Computed properties of Ba2In (I4/mcm)

This crystal was built from Ba2Zn (I4/mcm) by replacing Zn by In.

Structure relaxed by PBEsol in our DFT code. Relaxed separately: the hybrid HSE06 (our DFT code).

Computing times, on virtual CPUs of a shared AMD EPYC server
Method | k-points | One run
PBEsol (our DFT code) | 7×7×7 | 29 s on 1 CPU
r2SCAN (our DFT code) | 7×7×7 | 49 s on 1 CPU
OFR2 (VASP) | 7×7×7 | not given
HSE06 (our DFT code) | 6×6×6 | 39 s on 8 CPUs
One run is the wall time to compute the 6-atom cell from scratch, at fixed geometry with those k-points, plus any analysis of its bands, orbitals and charges, which differs between methods.

The plasma energy is the unscreened one, from the bands' slopes on the Fermi surface, which was sampled on a fine grid of its own, and not on the k-mesh. It is not the plasmon's energy, which is shifted by transitions between bands. Among metals that have been measured, Drude fits to optical data mostly come within 10% of such values for simple and noble metals. They are up to about 40% lower for transition metals and their compounds, and lower still for strongly correlated ones. The mean over directions is a root mean square, and can be far from the value in any one direction: here the values in the basal plane and along c differ by a factor of up to 1.6. The product ρλ of resistivity and mean free path follows from the Fermi surface alone, which was sampled on a fine grid of its own, and not on the k-mesh. It assumes one mean free path λ for all electrons, and gives neither ρ nor λ by itself. The smaller it is, the less resistivity a thin film's or wire's surfaces add. As a guide to real films it is rough: among metals that have been measured, fits to resistivity against thickness match it for some, and are larger for most, at times tenfold. The mean over directions is a harmonic one, and can be far from the value in any one direction: here the values in the basal plane and along c differ by a factor of up to 2.3. HSE06 tends to make a metal's bands too wide and its moments too large, so a GGA is often nearer to measurement.

The crystal is tetragonal (I4/mcm). Its primitive cell in POSCAR format:
Ba2In
1.0
-4.187 4.187 3.9014
4.187 -4.187 3.9014
4.187 4.187 -3.9014
In Ba
2 4
Direct
0.25 0.25 0
0.75 0.75 0
0.6924 0.1924 0.8848
0.3076 0.8076 0.1152
0.1924 0.3076 0.5
0.8076 0.6924 0.5

At 0 K, PBEsol finds it unstable, with imaginary vibration at the zone centre (down to 49i cm⁻¹).

Property | Method and value
Formation energy (eV/atom) | PBEsol gives −0.282, HSE06 gives −0.319
Volume per atom (Å³) | PBEsol gives 45.60, HSE06 gives 49.52
Drude plasma energy (mean over directions), in eV | PBEsol gives 2.41
Resistivity times mean free path, ρλ (mean over directions), in 10⁻¹⁶ Ω m² | PBEsol gives 32.3

It has no band gap in PBEsol, and the states at the Fermi level are mainly In p and Ba d. It has none in HSE06 either. r2SCAN in our DFT code disagrees on the resistivity times mean free path, ρλ (mean over directions), giving 41.1 × 10⁻¹⁶ Ω m².